Relaxed structures: La6SiGe2Se3

One point defect at a time was put into La6SiGe2Se3: Ge vacancy; Si-on-Ge antisite; La vacancy (next to 1 Ge, 3 Se and 2 Si). The perfect cell has 36 atoms. Its lattice was held, and the atoms relaxed.

La6SiGe2Se3 (C2/m), relaxed in r2SCAN:
{"group": "C2/m", "cell": {"a": 19.196, "b": 4.393, "c": 8.818, "beta": 103.44}, "sites": [["Ge", "4i", 0.1666, 0.5, 0.3332], ["La", "4i", 0.0023, 0.5, 0.2431], ["La", "4i", 0.1638, 0, 0.089], ["La", "4i", 0.169, 0, 0.5771], ["Se", "2c", 0, 0, 0.5], ["Se", "4i", 0.1667, 0.5, 0.8333], ["Si", "2a", 0, 0, 0]]}

La6SiGe2Se3 (C2/m), relaxed in PBEsol:
{"group": "C2/m", "cell": {"a": 18.853, "b": 4.315, "c": 8.661, "beta": 103.3}, "sites": [["Ge", "4i", 0.1666, 0.5, 0.3331], ["La", "4i", 0.0012, 0.5, 0.2455], ["La", "4i", 0.1648, 0, 0.0861], ["La", "4i", 0.1679, 0, 0.58], ["Se", "2c", 0, 0, 0.5], ["Se", "4i", 0.1668, 0.5, 0.8333], ["Si", "2a", 0, 0, 0]]}

A neutral Ge vacancy in La6SiGe2Se3 (C2/m), 36-atom cell, spin-polarized, relaxed in r2SCAN:
35
Lattice="-2.053 4.3928 8.5753 -9.598 6.5892 -0.0046 -9.598 -6.5892 -0.0046" pbc="T T T"
Si -9.6 2.203 -0.003
La -6.642 -2.189 0.766
La -16.23 -0.002 0.76
La -6.646 2.19 0.758
Se -13.145 -0.016 1.42
Se -3.538 2.212 1.432
Se -13.14 4.393 1.423
La -10.055 -4.39 2.076
La -10.044 0.008 2.083
La -10.046 4.384 2.074
Ge -7.082 -0.007 2.853
Ge -16.649 2.169 2.88
Ge -7.06 4.424 2.883
La -13.71 -2.25 3.583
La -4.123 0.002 3.631
La -13.707 2.248 3.576
Se -10.643 -2.184 4.285
Se -10.646 2.186 4.281
Se -10.605 6.588 4.289
La -7.539 2.199 4.947
La -17.136 4.389 4.94
La -7.602 6.588 4.921
Ge -4.571 2.241 5.715
Ge -14.161 4.348 5.712
La -11.138 0.001 6.512
La -11.195 4.39 6.485
La -11.197 8.789 6.487
Se -8.13 0.001 7.137
Se -17.687 2.184 7.136
Se -8.086 4.403 7.145
La -14.612 2.248 7.842
La -14.602 6.586 7.799
La -5.017 4.343 7.853
Si -11.683 -2.169 8.541
Si -11.674 2.165 8.542

A neutral Ge vacancy in La6SiGe2Se3 (C2/m), 36-atom cell, spin-polarized, relaxed in PBEsol:
35
Lattice="-2.0061 4.315 8.4254 -9.4263 6.4725 -0.016 -9.4263 -6.4725 -0.016" pbc="T T T"
Si -9.427 2.166 -0.015
La -6.498 -2.148 0.724
La -15.917 -0.003 0.708
La -6.505 2.15 0.713
Se -12.906 -0.02 1.377
Se -3.477 2.177 1.406
Se -12.905 4.315 1.383
La -9.895 -4.311 2.043
La -9.889 4.304 2.044
La -9.885 0.009 2.056
Ge -6.954 -0.009 2.796
Ge -16.352 2.134 2.81
Ge -6.936 4.341 2.822
La -13.442 -2.211 3.491
La -4.02 0.001 3.541
La -13.441 2.206 3.486
Se -10.45 -2.143 4.198
Se -10.456 2.147 4.195
Se -10.409 6.472 4.199
La -7.481 6.473 4.84
La -7.421 2.158 4.875
La -16.846 4.313 4.857
Ge -4.483 2.196 5.609
Ge -13.899 4.277 5.6
La -10.965 4.315 6.341
La -10.967 8.632 6.343
La -10.913 0 6.378
Se -7.977 0.001 7.007
Se -17.358 2.144 6.993
Se -7.925 4.325 7.013
La -14.357 2.209 7.704
La -4.931 4.269 7.725
La -14.356 6.471 7.67
Si -11.458 -2.135 8.381
Si -11.45 2.132 8.385

A neutral Si-on-Ge antisite in La6SiGe2Se3 (C2/m), 36-atom cell, relaxed in r2SCAN:
36
Lattice="-2.053 4.3928 8.5753 -9.598 6.5892 -0.0046 -9.598 -6.5892 -0.0046" pbc="T T T"
Si -9.598 -2.197 -0.005
Si -9.598 2.197 -0.004
La -6.635 -2.197 0.76
La -16.233 0.001 0.756
La -6.636 2.197 0.761
Se -13.14 -0.001 1.423
Se -3.543 2.197 1.429
Se -13.14 4.393 1.424
La -10.053 -4.393 2.081
La -10.053 -0.001 2.08
La -10.053 4.393 2.081
Ge -7.083 -0.001 2.854
Ge -16.681 2.196 2.85
Ge -7.083 4.393 2.855
La -13.71 -2.191 3.623
La -4.112 0 3.624
La -13.71 2.191 3.623
Se -10.624 -2.196 4.283
Se -10.624 2.196 4.283
Se -10.624 6.589 4.283
La -7.538 2.196 4.947
La -17.136 4.392 4.942
La -7.533 6.589 4.95
Si -14.166 0 5.712
Ge -4.568 2.197 5.716
Ge -14.166 4.392 5.712
La -11.202 0 6.482
La -11.197 4.393 6.485
La -11.197 8.786 6.485
Se -8.109 0 7.142
Se -17.707 2.196 7.138
Se -8.109 4.393 7.143
La -14.613 2.191 7.802
La -5.015 4.398 7.807
La -14.614 6.589 7.807
Si -2.053 4.393 8.574

A neutral Si-on-Ge antisite in La6SiGe2Se3 (C2/m), 36-atom cell, relaxed in PBEsol:
36
Lattice="-2.0061 4.315 8.4254 -9.4263 6.4725 -0.016 -9.4263 -6.4725 -0.016" pbc="T T T"
Si -9.426 -2.159 -0.017
Si 0 0 -0.001
Si -9.426 2.158 -0.016
La -6.491 -2.159 0.714
La -15.918 0 0.698
La -6.492 2.158 0.716
Se -12.904 -0.001 1.382
Se -3.479 2.159 1.401
Se -12.905 4.315 1.384
La -9.896 -4.315 2.053
La -9.896 0 2.051
La -9.896 4.316 2.053
Ge -6.953 -0.001 2.796
Ge -16.379 2.157 2.781
Ge -6.953 4.316 2.797
La -13.436 -2.15 3.523
La -4.008 0 3.533
La -13.435 2.15 3.522
Se -10.429 -2.157 4.196
Se -10.429 2.157 4.196
Se -10.428 6.473 4.197
La -7.424 2.158 4.876
La -16.85 4.315 4.86
La -7.415 6.473 4.88
Si -13.905 0 5.597
Ge -4.479 2.159 5.613
Ge -13.905 4.314 5.597
La -10.972 0 6.337
La -10.963 4.315 6.341
La -10.963 8.63 6.341
Se -7.956 0 7.009
Se -17.38 2.157 6.994
Se -7.954 4.315 7.011
La -14.366 2.15 7.673
La -4.94 4.322 7.69
La -14.368 6.473 7.679

A neutral La vacancy (next to 1 Ge, 3 Se and 2 Si) in La6SiGe2Se3 (C2/m), 36-atom cell, relaxed in r2SCAN:
35
Lattice="-2.053 4.3928 8.5753 -9.598 6.5892 -0.0046 -9.598 -6.5892 -0.0046" pbc="T T T"
Si -9.626 -2.113 0.032
La -6.634 -2.235 0.73
La -16.21 0.036 0.736
La -6.632 2.196 0.763
Se -3.547 2.184 1.424
Se -13.153 4.392 1.435
Se -13.139 0.007 1.454
La -10.053 -4.384 2.078
La -10.054 4.413 2.076
La -10.088 0.005 2.168
Ge -7.088 -0.015 2.852
Ge -16.67 2.191 2.859
Ge -7.059 4.412 2.86
La -13.664 -2.205 3.636
La -4.125 -0.011 3.618
La -13.673 2.206 3.642
Se -10.609 -2.291 4.214
Se -10.611 2.307 4.166
Se -10.607 6.589 4.285
La -7.581 2.164 4.964
La -17.185 4.415 4.967
La -7.541 6.592 4.965
Ge -14.204 -0.009 5.746
Ge -4.574 2.195 5.703
Ge -14.169 4.381 5.713
La -11.195 4.371 6.449
La -11.192 8.796 6.429
Se -17.721 2.208 7.144
Se -8.133 4.375 7.137
Se -7.996 -0.001 7.181
La -14.633 2.215 7.832
La -5.05 4.365 7.825
La -14.61 6.585 7.803
Si -11.63 6.579 8.564
Si -11.684 10.941 8.558

A neutral La vacancy (next to 1 Ge, 3 Se and 2 Si) in La6SiGe2Se3 (C2/m), 36-atom cell, relaxed in PBEsol:
35
Lattice="-2.0061 4.315 8.4254 -9.4263 6.4725 -0.016 -9.4263 -6.4725 -0.016" pbc="T T T"
Si -9.451 -2.14 0.003
La -6.489 -2.198 0.69
La -15.899 0.036 0.68
La -6.488 2.154 0.707
Se -12.904 0.011 1.411
Se -3.488 2.148 1.41
Se -12.913 4.307 1.399
La -9.886 4.347 2.01
La -9.906 -4.311 2.082
La -9.916 -0.005 2.096
Ge -6.954 -0.018 2.784
Ge -16.368 2.153 2.798
Ge -6.929 4.332 2.794
La -13.398 -2.16 3.534
La -4.019 -0.011 3.536
La -13.4 2.161 3.537
Se -10.41 2.253 4.074
Se -10.418 -2.208 4.157
Se -10.405 6.464 4.207
La -7.459 2.126 4.882
La -16.89 4.337 4.883
La -7.403 6.47 4.9
Ge -4.488 2.165 5.612
Ge -13.908 4.3 5.605
Ge -13.879 -0.006 5.655
La -10.962 4.28 6.301
La -10.964 8.643 6.293
Se -7.875 0.001 7.03
Se -17.4 2.17 6.998
Se -7.982 4.293 7.001
La -14.404 2.169 7.716
La -4.993 4.292 7.724
La -14.366 6.467 7.68
Si -11.466 -2.125 8.376
Si -11.414 6.458 8.386
